Relaxed structures: YNi2B2C

One point defect at a time was put into YNi2B2C: B vacancy; C vacancy. The perfect cell has 30 atoms. Its lattice was held, and the atoms relaxed.

A neutral B vacancy in YNi2B2C (I4/mmm), 30-atom cell, relaxed in PBEsol (VASP):
{"group": "I4", "cell": {"a": 7.842, "c": 10.3}, "sites": [["B", "2a", 0, 0, 0.7285], ["B", "8c", 0.0986, 0.7047, 0.2468], ["B", "8c", 0.1015, 0.7008, 0.9559], ["C", "2a", 0, 0, 0.5775], ["C", "8c", 0.0995, 0.7, 0.1012], ["Ni", "4b", 0, 0.5, 0.3521], ["Ni", "8c", 0.0985, 0.1986, 0.8482], ["Ni", "8c", 0.0989, 0.1976, 0.3535], ["Y", "2a", 0, 0, 0.101], ["Y", "8c", 0.0998, 0.7018, 0.6028]]}

A neutral C vacancy in YNi2B2C (I4/mmm), 30-atom cell, relaxed in PBEsol (VASP):
{"group": "I4/m", "cell": {"a": 7.842, "c": 10.3}, "sites": [["B", "4e", 0, 0, 0.155], ["B", "16i", 0.098, 0.7018, 0.3554], ["C", "8h", 0.0965, 0.6987, 0.5], ["Ni", "4d", 0, 0.5, 0.25], ["Ni", "16i", 0.0997, 0.1988, 0.2454], ["Y", "2b", 0, 0, 0.5], ["Y", "8h", 0.1016, 0.7012, 0]]}
